Magnetic moments of Lu2Mn5Ga9 (I4/mmm)

The starting structure is that of Sm2Ru5Ga9 (I4/mmm), with Ru replaced by Mn, and Sm replaced by Lu.

VASP relaxed the atoms and the lattice in PBE, with PBE PAW potentials (Mn_pv, Ga_d, Lu_3), a 520 eV cutoff, Gaussian smearing of 0.1 eV and 5×5×5 k-points along the computed cell's own vectors. The spins are collinear and spin–orbit coupling is left out, so no moment has an orbital part. An atom's moment is the part within a sphere round it, so the atoms' moments needn't add up to the cell's. In a test, such moments on V to Ni lay typically 0.2 to 0.4 μB from measured ordered moments. In a test, a search of spin orders like the one below ended with antiparallel spins for three in four known antiferromagnets, and with parallel ones for seven in eight ferromagnets.

Computing times, on virtual CPUs of a shared server
Method | k-points | Work | Runs | Total CPU time
PBE (VASP) | 5×5×5 | 1 cell of 16 atoms, relaxed | 10 | 4.6 h
A total includes any relaxation, mostly from another method's geometry, and further runs for band edges, spin states, other properties or references, whose cells and meshes can differ.

The PBE formation energy is against the pure elements, each relaxed by the same method, and has no fitted corrections. In a test on known compounds, such values lay typically 0.05 eV per atom from measured enthalpies, and over 0.18 in one case of ten. It doesn't show whether the crystal is stable against other compounds.

Net spin moment of the 16-atom cell: PBE gives 6.68 μB
Formation energy: PBE gives −0.255 eV/atom
Volume: PBE gives 15.88 Å³ per atom

In PBE the state given has antiparallel spins that don't cancel, and no gap or one of under 0.1 eV. Its spins started with sizes of 4 μB on Mn. The crystal was first relaxed from a start with parallel spins, and two other patterns of signs were then tried at that geometry. The lower lay 122 meV per atom of Mn below the first state, so it was relaxed in its turn and is the one given. The first had parallel spins, with a net moment of 13.61 μB for this cell. An order that wasn't tried may lie lower. The relaxation kept the symmetry of the atoms and their starting spins. Any distortions of under 0.02 Å were then averaged out.

The crystal is tetragonal (I4/mmm). Its 16-atom cell in JSON:
{"lattice_angstrom": [[0.0, -6.1827, 0.0], [-6.1827, 0.0, 0.0], [3.0914, -3.0914, -6.6462]], "species": ["Mn", "Mn", "Mn", "Mn", "Mn", "Ga", "Ga", "Ga", "Ga", "Ga", "Ga", "Ga", "Ga", "Ga", "Lu", "Lu"], "fractional": [[0.313, 0.687, 0.374], [0.687, 0.313, 0.626], [0.75, 0.75, 0.5], [0.25, 0.25, 0.5], [0.0, 0.0, 0.0], [0.6388, 0.3612, 0.2962], [0.3612, 0.065, 0.7038], [0.065, 0.935, 0.2962], [0.6388, 0.935, 0.2962], [0.3612, 0.6388, 0.7038], [0.935, 0.065, 0.7038], [0.935, 0.6388, 0.7038], [0.5, 0.5, 0.0], [0.065, 0.3612, 0.2962], [0.0, 0.5, 0.0], [0.5, 0.0, 0.0]]}

Spin moments in μB, in the same order of atoms:
PBE: 2.60 2.60 2.76 2.76 −3.18 −0.06 −0.06 −0.06 −0.06 −0.06 −0.06 −0.06 −0.10 −0.06 −0.06 −0.06